Trigonal Nb4Ga2GeC from first principles

This crystal was modelled from Ti2GaC (P63/mmc) by making a 1 + 1 superlattice of C and Ge (0001) planes, then replacing Ti by Nb.

Structure relaxed by r2SCAN in the program VASP. Relaxed separately: the machine-learned potential SevenNet-l3i5.

Computing times, on virtual CPUs of a shared AMD EPYC server
Method | k-points | One run
r2SCAN (VASP) | 14×14×3 | not given
r2SCAN (GPAW) | 14×14×3 | 2 min on 8 CPUs
rMS-RPBEl (VASP) | 14×14×3 | not given
SevenNet-l3i5 | n/a | under 1 s on 1 CPU
One run is the wall time to compute the 8-atom cell from scratch, at fixed geometry with those k-points, plus any analysis of its bands, orbitals and charges, which differs between methods.

The formation energy's elemental references include diamond-cubic C. The density of states is a broadened average over interpolated bands, and can be 20% or more from the value at the Fermi level itself.

data_Nb4Ga2GeC
_symmetry_space_group_name_H-M 'P-3m1'
_symmetry_Int_Tables_number 164
_cell_length_a 3.05
_cell_length_b 3.05
_cell_length_c 15.679
_cell_angle_alpha 90
_cell_angle_beta 90
_cell_angle_gamma 120
loop_
_atom_site_label
_atom_site_fract_x
_atom_site_fract_y
_atom_site_fract_z
Ge1 0 0 0
C1 0 0 0.5
Nb1 0.6667 0.3333 0.4194
Nb2 0.6667 0.3333 0.1376
Ga1 0.3333 0.6667 0.2772

Method | Formation energy (eV/atom) | Volume per atom (Å³) | Bulk modulus (GPa) | Density of states at E_F (states/eV per atom)
r2SCAN | −0.375 | 15.79 | n/a | 0.51
SevenNet-l3i5 | −0.380 | 16.32 | 159 | n/a

It has no band gap in r2SCAN, and the states at the Fermi level are mainly Nb d.

At 0 K, SevenNet-l3i5 finds no imaginary vibration in a supercell of 32 atoms.